Computed properties of SrCdSn2 (Amm2)

This crystal was derived from CaCdSn2 (Amm2; itself made from CaSn by substitution) by replacing Ca by Sr.

The geometry is from PBEsol (VASP, 450 eV cutoff) under symmetry constraints. Values from the machine-learned potential PET-MAD-S 1.6 follow a separate relaxation.

Computing times, on virtual CPUs of a shared server
Method | k-points | One run
PBEsol (VASP) | 8×8×8 | 2.4 min on 1 CPU
LAK (VASP) | 8×8×8 | 7 min on 1 CPU
PET-MAD-S 1.6 | n/a | under 1 s on 1 CPU
One run is the wall time to compute the 4-atom cell from scratch, at fixed geometry with those k-points, plus any analysis of its bands, orbitals and charges, which differs between methods.

A machine-learned potential finds that this structure, once disturbed, distorts and gains at least 122 meV per atom. The density of states is a broadened average over interpolated bands, and can be 20% or more from the value at the Fermi level itself. The Fermi velocity is from interpolated bands, which at times puts it 10 to 20% too low.

The crystal is orthorhombic (Amm2). Its primitive cell in fractional coordinates:
a, b, c = 4.419, 6.26, 6.26 Å; α, β, γ = 43.02°, 90°, 90°
Sr 0 0.1431 0.1431
Cd 0.5 0.8589 0.8589
Sn 0.5 0.5828 0.5828
Sn 0 0.4151 0.4151

Method | Formation energy (eV/atom) | Volume per atom (Å³) | Density of states at E_F (states/eV per atom) | Mean Fermi velocity (10⁵ m/s)
PBEsol | −0.284 | 29.54 | 0.38 | 7.0
PET-MAD-S 1.6 | −0.297 | 30.79 | n/a | n/a

It has no band gap in PBEsol.

At 0 K, PET-MAD-S 1.6 finds it unstable against strain.